Relaxed structures: Hf2TiCN2

One point defect at a time was put into Hf2TiCN2: C vacancy; Hf vacancy (next to 6 N); Hf vacancy (next to 3 C and 3 N). The perfect cell has 24 atoms. Its lattice was held, and the atoms relaxed.

A neutral C vacancy in Hf2TiCN2 (P3m1), 24-atom cell, relaxed in PBE (Quantum ESPRESSO):
{"group": "P3m1", "cell": {"a": 6.38, "c": 7.722}, "sites": [["C", "3d", 0.5007, 0.0014, 0.1565], ["Hf", "1a", 0, 0, 0.6779], ["Hf", "1b", "1/3", "2/3", 0.3221], ["Hf", "3d", 0.338, 0.169, 0.3277], ["Hf", "3d", 0.5, 0.0001, 0.675], ["N", "1b", "1/3", "2/3", 0.8403], ["N", "1c", "2/3", "1/3", 0.5006], ["N", "3d", 0.1667, 0.3334, 0.5068], ["N", "3d", 0.33, 0.165, 0.8373], ["Ti", "1c", "2/3", "1/3", 0.0069], ["Ti", "3d", 0.1761, 0.3522, 0.9955]]}

A neutral Hf vacancy (next to 6 N) in Hf2TiCN2 (P3m1), 24-atom cell, relaxed in PBE (Quantum ESPRESSO):
{"group": "P3m1", "cell": {"a": 6.38, "c": 7.722}, "sites": [["C", "1a", 0, 0, 0.1559], ["C", "3d", 0.5012, 0.0024, 0.1563], ["Hf", "1b", "1/3", "2/3", 0.3197], ["Hf", "3d", 0.0005, 0.5003, 0.6764], ["Hf", "3d", 0.3272, 0.1636, 0.331], ["N", "1b", "1/3", "2/3", 0.8324], ["N", "1c", "2/3", "1/3", 0.5088], ["N", "3d", 0.1745, 0.3491, 0.4974], ["N", "3d", 0.3482, 0.1741, 0.8424], ["Ti", "1c", "2/3", "1/3", 0.0069], ["Ti", "3d", 0.1606, 0.3211, 0.9966]]}

A neutral Hf vacancy (next to 3 C and 3 N) in Hf2TiCN2 (P3m1), 24-atom cell, relaxed in PBE (Quantum ESPRESSO):
{"group": "P3m1", "cell": {"a": 6.38, "c": 7.722}, "sites": [["C", "1c", "2/3", "1/3", 0.1558], ["C", "3d", 0.1706, 0.3413, 0.1502], ["Hf", "1c", "2/3", "1/3", 0.6847], ["Hf", "3d", 0.1637, 0.3274, 0.6647], ["Hf", "3d", 0.5007, 0.0014, 0.3232], ["N", "1a", 0, 0, 0.8344], ["N", "1b", "1/3", "2/3", 0.5034], ["N", "3d", 0.0063, 0.5032, 0.8327], ["N", "3d", 0.3476, 0.1738, 0.5165], ["Ti", "1b", "1/3", "2/3", 0.0001], ["Ti", "3d", 0.3199, 0.16, 0.0125]]}
